Monoclinic CsKAg2O4 from first principles

CsKAg2O4 was built from RbAgO2 (C2/c) by replacing Rb by Cs, then replacing 50% of the Cs by K in an ordered pattern.

Our DFT code relaxed the cell in HSE06, with our DFT code's soft PAW datasets, plane waves to 420 eV, Gaussian smearing of 0.02 eV. A copy was also relaxed with r2SCAN (our DFT code) and the hybrid HISS+SOC (our DFT code).

Computing times, on virtual CPUs of a shared AMD EPYC server
Method | k-points | One run
HSE06 (our DFT code) | 5×5×5 | 2.5 min on 2 CPUs
r2SCAN (our DFT code) | 5×5×5 | 83 s on 1 CPU
MS2 (VASP) | 5×5×5 | not given
TM (VASP) | 5×5×5 | not given
HISS+SOC (our DFT code) | 3×3×3 | 5.1 min on 2 CPUs
One run is the wall time to compute the 8-atom cell from scratch, at fixed geometry with those k-points, plus any analysis of its bands, orbitals and charges, which differs between methods. Semilocal runs correct the energies, forces and stresses of HISS+SOC (our DFT code) for a coarse k-mesh, and a single run's time leaves them out.

HISS is a doubly range-separated hybrid on PBE, with exact exchange only at middle range.

The crystal is monoclinic (C2). Its primitive cell in fractional coordinates:
a, b, c = 6.01, 6.01, 5.836 Å; α, β, γ = 101.37°, 101.37°, 108.46°
O 0.1699 0.2254 0.827
O 0.8411 0.7635 0.1664
O 0.7746 0.8301 0.673
O 0.2365 0.1589 0.3336
K 0.6226 0.3774 0.75
Cs 0.3463 0.6537 0.25
Ag 0.0028 0.9938 0.4993
Ag 0.0062 0.9972 0.0007

Cs has 6 O at 2.93 to 3.27 Å; K has 4 O at 2.74 to 2.76 Å; Ag has 4 O at 1.98 to 1.99 Å.

At 0 K, HSE06 finds no imaginary vibration at the zone centre. Its HSE06 energy of mixing from CsAgO2 and KAgO2 in the C2/c structure is +16 meV/atom.

Band gap (eV): HSE06 gives 2.94, r2SCAN gives 1.57, HISS+SOC gives 3.79
Formation energy (eV/atom): HSE06 gives −0.524, r2SCAN gives −0.740
Volume per atom (Å³): HSE06 gives 23.53, r2SCAN gives 22.83, HISS+SOC gives 23.24
Bulk modulus (GPa): HISS+SOC gives 21
Shear modulus (GPa): HISS+SOC gives 8
Debye temperature from elasticity (K): HISS+SOC gives 169

In HSE06 the gap is indirect. Local-orbital LDA in the program SIESTA disagrees on the volume per atom, giving 20.94 Å³.